Relaxed structures: Mn15FeAl16

A second Fe atom was put on Mn sites at different distances from the first, in Fe-doped MnAl. All runs used one cell of 32 atoms, in which the atoms and the lattice relaxed.

Mn15FeAl16 (Fm-3m), spin-polarized, relaxed in PBEsol:
{"group": "Fm-3m", "cell": {"a": 11.649}, "sites": [["Al", "32f", 0.1214, 0.1214, 0.1214], ["Al", "32f", 0.1245, 0.1245, 0.3755], ["Fe", "4a", 0, 0, 0], ["Mn", "4b", 0, 0, 0.5], ["Mn", "8c", 0.25, 0.25, 0.25], ["Mn", "24d", 0, 0.25, 0.25], ["Mn", "24e", 0, 0, 0.2526]]}

Mn15FeAl16 (Fm-3m), spin-polarized, relaxed in r2SCAN (doubtful):
{"group": "Fm-3m", "cell": {"a": 12.085}, "sites": [["Al", "32f", 0.1224, 0.1224, 0.1224], ["Al", "32f", 0.1251, 0.1251, 0.3749], ["Fe", "4a", 0, 0, 0], ["Mn", "4b", 0, 0, 0.5], ["Mn", "8c", 0.25, 0.25, 0.25], ["Mn", "24d", 0, 0.25, 0.25], ["Mn", "24e", 0, 0, 0.2506]]}

Mn7FeAl8 (I4/mmm), close pair, spin-polarized, relaxed in PBEsol:
{"group": "I4/mmm", "cell": {"a": 8.309, "c": 11.419}, "sites": [["Al", "8i", 0, 0.2534, 0], ["Al", "8j", 0, 0.2396, 0.5], ["Al", "16n", 0, 0.2397, 0.252], ["Fe", "4e", 0, 0, 0.3744], ["Mn", "4e", 0, 0, 0.1165], ["Mn", "8g", 0, 0.5, 0.1292], ["Mn", "16m", 0.2486, 0.2486, 0.1255]]}

Mn7FeAl8 (I4/mmm), close pair, spin-polarized, relaxed in r2SCAN (doubtful):
{"group": "I4/mmm", "cell": {"a": 8.546, "c": 11.964}, "sites": [["Al", "8i", 0, 0.2512, 0], ["Al", "8j", 0, 0.2341, 0.5], ["Al", "16n", 0, 0.2425, 0.2525], ["Fe", "4e", 0, 0, 0.3698], ["Mn", "4e", 0, 0, 0.1207], ["Mn", "8g", 0, 0.5, 0.1257], ["Mn", "16m", 0.2492, 0.2492, 0.1246]]}

Mn7FeAl8 (Cmmm), middle pair, spin-polarized, relaxed in PBEsol:
{"group": "Cmmm", "cell": {"a": 8.057, "b": 12.142, "c": 4.028}, "sites": [["Al", "4j", 0, 0.1182, 0.5], ["Al", "4j", 0, 0.373, 0.5], ["Al", "8p", 0.2457, 0.1219, 0], ["Fe", "2a", 0, 0, 0], ["Mn", "2b", 0, 0.5, 0], ["Mn", "4f", 0.25, 0.25, 0.5], ["Mn", "4h", 0.241, 0.5, 0.5], ["Mn", "4i", 0, 0.2494, 0]]}

Mn7FeAl8 (Fd-3m), far pair, spin-polarized, relaxed in PBEsol:
{"group": "Fd-3m", "origin": 2, "cell": {"a": 11.637}, "sites": [["Al", "16c", 0, 0, 0], ["Al", "16d", 0, 0, 0.5], ["Al", "32e", 0.0042, 0.0042, 0.2458], ["Fe", "8a", 0.125, 0.125, 0.125], ["Mn", "8b", 0.125, 0.125, 0.625], ["Mn", "48f", 0.1215, 0.375, 0.875]]}

Mn7FeAl8 (Fd-3m), far pair, spin-polarized, relaxed in r2SCAN (doubtful):
{"group": "Fd-3m", "origin": 2, "cell": {"a": 12.063}, "sites": [["Al", "16c", 0, 0, 0], ["Al", "16d", 0, 0, 0.5], ["Al", "32e", 0.0011, 0.0011, 0.2489], ["Fe", "8a", 0.125, 0.125, 0.125], ["Mn", "8b", 0.125, 0.125, 0.625], ["Mn", "48f", 0.1238, 0.375, 0.375]]}
